Relaxed structures: Ga3Al2BAs6

In Ga3Al2BAs6, one Al atom in 4 (site 1 of 2) was replaced by Si, Hg or Pb. All runs used one cell of 24 atoms, in which the atoms and the lattice relaxed.

Ga3Al2BAs6 (P1), relaxed in r2SCAN+rVV10:
24
Lattice="0.0003 -7.7929 0.0002 -2.2737 3.8963 6.3813 -7.8828 1.9487 -6.3551" pbc="T T T"
Al -5.605 -1.947 -3.114
Al -5.605 1.949 -3.114
As -6.811 -3.895 -2.41
As -6.811 0.001 -2.411
As -3.366 -5.844 -2.154
As -3.366 -1.947 -2.154
B -3.324 -5.845 -0.014
Al -6.707 -3.896 -0.002
Ga -0.059 -3.898 0.018
B -3.324 -1.949 -0.014
Al -6.707 0 -0.002
Ga -0.06 -0.001 0.018
As -1.347 -5.846 0.708
As -4.317 -3.896 0.686
As -1.347 -1.949 0.708
As -4.318 0.001 0.686
As -7.877 -1.948 0.85
As -7.877 1.948 0.85
Ga -1.197 -1.948 3.126
Ga -1.197 1.949 3.126
Ga -4.528 0 3.209
Ga -4.528 3.897 3.209
As -2.268 -3.896 4.002
As -2.268 0.001 4.002

Si substituting for Al (site 1 of 2) in Ga3Al2BAs6 (P1), 1 in 4, relaxed in r2SCAN:
24
Lattice="0.0047 -7.8394 0.0037 -2.2792 3.9181 6.3857 -7.8959 1.9676 -6.3622" pbc="T T T"
Al -5.585 -1.925 -3.104
Al -5.573 1.938 -3.105
As -6.787 -3.915 -2.383
As -6.833 0.009 -2.423
As -3.345 -5.885 -2.138
As -3.361 -1.95 -2.146
Si -6.678 -3.916 0.006
Ga -0.089 -3.909 0.024
B -3.366 -1.905 -0.019
Al -6.66 0.004 -0.015
Ga -0.088 -0.008 0.011
B -3.348 1.906 -0.011
As -1.35 -5.88 0.731
As -4.342 -3.924 0.669
As -1.383 -1.956 0.71
As -4.293 0.003 0.674
As -7.854 -1.983 0.831
As -7.864 1.988 0.831
Ga -1.222 -1.957 3.129
Ga -4.556 0.003 3.204
Ga -1.209 1.958 3.155
Ga -4.576 3.918 3.197
As -2.293 -3.918 3.995
As -2.285 0.001 4.013

Si substituting for Al (site 1 of 2) in Ga3Al2BAs6 (P1), 1 in 4, relaxed in PBEsol:
24
Lattice="0.0059 -7.8055 0.0039 -2.2732 3.9013 6.3772 -7.8866 1.9605 -6.3587" pbc="T T T"
Al -5.572 -1.912 -3.102
Al -5.558 1.927 -3.102
As -6.783 -3.898 -2.392
As -6.838 0.011 -2.43
As -3.336 -5.855 -2.122
As -3.356 -1.945 -2.131
Si -6.66 -3.897 -0.006
Ga -0.08 -3.891 0.029
B -3.361 -1.913 -0.017
Al -6.64 0.003 -0.023
Ga -0.088 -0.008 0.017
B -3.341 1.913 -0.009
As -1.355 -5.851 0.729
As -4.317 -3.908 0.661
As -1.39 -1.952 0.706
As -4.271 0.003 0.664
As -7.843 -1.975 0.826
As -7.846 1.982 0.825
Ga -1.229 -1.948 3.121
Ga -1.209 1.95 3.148
Ga -4.554 0.005 3.189
Ga -4.574 3.901 3.19
As -2.294 -3.902 3.995
As -2.288 0.002 4.01

Si substituting for Al (site 1 of 2) in Ga3Al2BAs6 (P1), 1 in 4, relaxed in r2SCAN+rVV10:
24
Lattice="0.0029 -7.8134 0.0081 -2.27 3.9009 6.3628 -7.8643 1.9629 -6.3419" pbc="T T T"
Al -5.564 -1.919 -3.093
Al -5.549 1.93 -3.097
As -6.763 -3.902 -2.376
As -6.81 0.01 -2.417
As -3.331 -5.864 -2.126
As -3.348 -1.943 -2.137
Si -6.654 -3.908 0.007
Ga -0.087 -3.896 0.029
B -3.356 -1.902 -0.015
Al -6.633 0.002 -0.016
Ga -0.087 -0.012 0.012
B -3.335 1.902 -0.009
As -1.342 -5.861 0.733
As -4.32 -3.908 0.668
As -1.378 -1.952 0.711
As -4.274 0.003 0.672
As -7.823 -1.979 0.827
As -7.834 1.978 0.828
Ga -1.222 -1.952 3.121
Ga -1.205 1.949 3.143
Ga -4.541 0 3.191
Ga -4.559 3.901 3.182
As -2.286 -3.908 3.986
As -2.279 0 4.002

Si substituting for Al (site 1 of 2) in Ga3Al2BAs6 (P1), 1 in 4, relaxed in HSE06:
24
Lattice="0.0065 -7.8464 0.0031 -2.2898 3.9226 6.3913 -7.8886 1.9707 -6.3526" pbc="T T T"
Al -5.578 -1.933 -3.097
Al -5.57 1.945 -3.097
As -6.783 -3.92 -2.366
As -6.826 0.008 -2.421
As -3.344 -5.889 -2.125
As -3.359 -1.953 -2.137
Si -6.683 -3.918 0.026
Ga -0.087 -3.912 0.021
B -3.369 -1.912 -0.02
Al -6.659 0.006 -0.009
Ga -0.092 -0.004 0.014
B -3.356 1.917 -0.005
As -1.355 -5.881 0.729
As -4.33 -3.925 0.672
As -1.387 -1.959 0.707
As -4.289 0.004 0.673
As -7.852 -1.976 0.845
As -7.86 1.985 0.844
Ga -1.226 -1.961 3.129
Ga -4.564 0.003 3.209
Ga -1.214 1.964 3.159
Ga -4.592 3.923 3.203
As -2.302 -3.921 4
As -2.289 0 4.014

Hg substituting for Al (site 1 of 2) in Ga3Al2BAs6 (P1), 1 in 4, relaxed in r2SCAN:
24
Lattice="-0.0009 -7.8034 -0.0008 -2.2954 3.9021 6.3988 -8.0442 1.9494 -6.402" pbc="T T T"
Al -5.712 -1.943 -3.121
Al -5.711 1.943 -3.121
As -6.982 -3.902 -2.567
As -6.958 0.002 -2.428
As -3.438 -5.853 -2.188
As -3.429 -1.948 -2.181
B -3.371 -5.845 -0.036
Hg -6.733 -3.912 0.017
Ga -0.094 -3.92 0.019
B -3.344 -1.96 -0.023
Al -6.827 0.001 -0.008
Ga -0.052 0.015 0.035
As -1.411 -5.869 0.68
As -4.268 -3.897 0.699
As -1.358 -1.937 0.703
As -4.4 0.001 0.669
As -8.107 -1.873 0.864
As -8.135 1.868 0.857
Ga -1.204 -1.95 3.138
Ga -1.225 1.95 3.109
Ga -4.556 -3.899 3.214
Ga -4.594 0 3.2
As -2.288 -3.9 4.027
As -2.315 -0.001 4.004

Hg substituting for Al (site 1 of 2) in Ga3Al2BAs6 (P1), 1 in 4, relaxed in PBEsol:
24
Lattice="-0.0005 -7.7703 -0.0001 -2.2872 3.8851 6.3795 -8.0385 1.942 -6.3916" pbc="T T T"
Al -5.698 -1.933 -3.111
Al -5.699 1.935 -3.111
As -6.983 -3.884 -2.565
As -6.965 0.003 -2.434
As -3.433 -5.829 -2.172
As -3.423 -1.938 -2.164
B -3.372 -5.824 -0.035
Hg -6.716 -3.898 0.001
Ga -0.091 -3.904 0.027
B -3.344 -1.948 -0.023
Al -6.809 0.002 -0.016
Ga -0.045 0.015 0.046
As -1.417 -5.845 0.672
As -4.257 -3.881 0.685
As -1.367 -1.928 0.694
As -4.378 0.001 0.654
As -8.117 1.869 0.847
As -8.084 -1.876 0.854
Ga -1.208 -1.942 3.122
Ga -1.226 1.943 3.093
Ga -4.55 -3.883 3.197
Ga -4.588 0 3.184
As -2.287 -3.884 4.021
As -2.313 0.001 3.995

Hg substituting for Al (site 1 of 2) in Ga3Al2BAs6 (P1), 1 in 4, relaxed in r2SCAN+rVV10:
24
Lattice="-0.0011 -7.7727 -0.0007 -2.2871 3.8866 6.377 -8.0229 1.9415 -6.3828" pbc="T T T"
Al -5.695 -1.936 -3.112
Al -5.695 1.936 -3.111
As -6.967 -3.887 -2.556
As -6.943 0.001 -2.425
As -3.429 -5.83 -2.182
As -3.419 -1.941 -2.175
B -3.363 -5.824 -0.035
Hg -6.711 -3.897 0.017
Ga -0.092 -3.905 0.02
B -3.336 -1.951 -0.023
Al -6.805 0.001 -0.012
Ga -0.048 0.014 0.037
As -1.406 -5.847 0.676
As -4.253 -3.882 0.696
As -1.355 -1.929 0.7
As -4.386 0.001 0.664
As -8.082 -1.867 0.859
As -8.111 1.862 0.851
Ga -1.202 -1.943 3.126
Ga -1.222 1.943 3.097
Ga -4.544 -3.884 3.2
Ga -4.581 0 3.185
As -2.282 -3.885 4.015
As -2.309 -0.001 3.99

Hg substituting for Al (site 1 of 2) in Ga3Al2BAs6 (P1), 1 in 4, relaxed in HSE06:
24
Lattice="-0.002 -7.8012 -0.0088 -2.302 3.9072 6.4155 -8.0512 1.9411 -6.4062" pbc="T T T"
Al -5.711 -1.944 -3.118
Al -5.71 1.94 -3.118
As -6.988 -3.907 -2.573
As -6.965 -0.002 -2.429
As -3.441 -5.855 -2.187
As -3.429 -1.95 -2.175
B -3.383 -5.846 -0.04
Hg -6.748 -3.908 0.012
Ga -0.098 -3.919 0.016
B -3.354 -1.958 -0.022
Al -6.828 0 -0.007
Ga -0.055 0.015 0.036
As -1.423 -5.868 0.673
As -4.277 -3.897 0.689
As -1.371 -1.936 0.702
As -4.397 0 0.666
As -8.116 -1.871 0.874
As -8.145 1.864 0.871
Ga -1.209 -1.947 3.139
Ga -1.229 1.953 3.113
Ga -4.567 -3.894 3.212
Ga -4.604 0.003 3.207
As -2.294 -3.897 4.033
As -2.319 0.002 4.014

Pb substituting for Al (site 1 of 2) in Ga3Al2BAs6 (P1), 1 in 4, relaxed in r2SCAN:
24
Lattice="-0.0021 -7.9125 -0.0024 -2.3137 3.9576 6.4588 -8.0209 1.9741 -6.4289" pbc="T T T"
Al -5.702 -1.978 -3.129
Al -5.703 1.968 -3.125
As -6.965 -3.962 -2.626
As -6.927 -0.005 -2.434
As -3.428 -5.928 -2.197
As -3.411 -1.984 -2.189
B -3.374 -5.937 -0.039
Ga -0.132 -3.981 0.001
B -3.335 -1.98 -0.021
Al -6.803 0.003 -0.002
Ga -0.083 0.019 0.023
Pb -6.802 -3.957 0.052
As -1.417 -5.953 0.686
As -1.349 -1.967 0.715
As -4.385 0.003 0.679
As -4.136 -3.948 0.762
As -8.132 -1.792 0.935
As -8.162 1.793 0.922
Ga -1.271 1.976 3.128
Ga -1.215 -1.978 3.166
Ga -4.603 -0.002 3.229
Ga -4.573 -3.95 3.285
As -2.316 -0.005 4.039
As -2.287 -3.953 4.065

Pb substituting for Al (site 1 of 2) in Ga3Al2BAs6 (P1), 1 in 4, relaxed in PBEsol:
24
Lattice="-0.0018 -7.8754 -0.0042 -2.3115 3.9406 6.4499 -7.9999 1.9636 -6.4139" pbc="T T T"
Al -5.674 -1.966 -3.108
Al -5.677 1.957 -3.101
As -6.954 -3.941 -2.6
As -6.926 -0.005 -2.443
As -3.414 -5.898 -2.173
As -3.398 -1.978 -2.167
B -3.365 -5.913 -0.045
Ga -0.127 -3.962 0.002
B -3.329 -1.967 -0.031
Al -6.751 0.002 -0.018
Ga -0.086 0.018 0.026
Pb -6.788 -3.937 0.072
As -1.419 -5.92 0.687
As -4.124 -3.931 0.743
As -1.359 -1.962 0.708
As -4.341 -0.001 0.661
As -8.11 -1.769 0.939
As -8.132 1.77 0.928
Ga -1.279 1.968 3.127
Ga -1.229 -1.968 3.153
Ga -4.608 -0.001 3.214
Ga -4.582 3.945 3.277
As -2.323 -0.005 4.036
As -2.296 -3.932 4.06

Pb substituting for Al (site 1 of 2) in Ga3Al2BAs6 (P1), 1 in 4, relaxed in r2SCAN+rVV10:
24
Lattice="-0.0015 -7.8825 -0.0028 -2.3027 3.9431 6.436 -7.9938 1.9668 -6.41" pbc="T T T"
Al -5.678 -1.968 -3.121
Al -5.68 1.957 -3.114
As -6.941 -3.947 -2.625
As -6.908 -0.006 -2.429
As -3.414 -5.906 -2.189
As -3.398 -1.977 -2.181
B -3.364 -5.919 -0.037
Ga -0.131 -3.964 0.003
Pb -6.77 -3.937 0.044
B -3.327 -1.969 -0.019
Al -6.773 0.006 -0.006
Ga -0.081 0.017 0.024
As -1.409 -5.93 0.683
As -1.345 -1.959 0.712
As -4.365 0.002 0.674
As -4.117 -3.934 0.76
As -8.101 -1.785 0.929
As -8.129 1.794 0.913
Ga -1.268 1.968 3.116
Ga -1.213 -1.971 3.153
Ga -4.587 -0.002 3.214
Ga -4.558 -3.936 3.27
As -2.307 -0.006 4.026
As -2.279 -3.939 4.051

Pb substituting for Al (site 1 of 2) in Ga3Al2BAs6 (P1), 1 in 4, relaxed in HSE06:
24
Lattice="-0.0087 -7.9167 0.0004 -2.3165 3.9555 6.4586 -8.0229 1.9707 -6.4245" pbc="T T T"
Al -5.698 -1.971 -3.11
Al -5.695 1.974 -3.125
As -6.966 -3.957 -2.614
As -6.931 0.004 -2.433
As -3.432 -5.934 -2.184
As -3.41 -1.978 -2.177
B -3.394 -5.958 -0.035
Ga -0.147 -3.985 0.007
B -3.349 -1.965 -0.02
Al -6.797 -0.009 0.001
Ga -0.082 0.019 0.027
Pb -6.816 -3.996 0.056
As -1.435 -5.957 0.689
As -4.154 -3.959 0.746
As -1.363 -1.966 0.712
As -4.375 -0.001 0.676
As -8.125 -1.82 0.926
As -8.174 1.772 0.94
Ga -1.273 1.979 3.13
Ga -1.222 -1.98 3.164
Ga -4.612 -0.005 3.235
Ga -4.584 -3.954 3.279
As -2.319 -0.006 4.043
As -2.296 -3.953 4.069
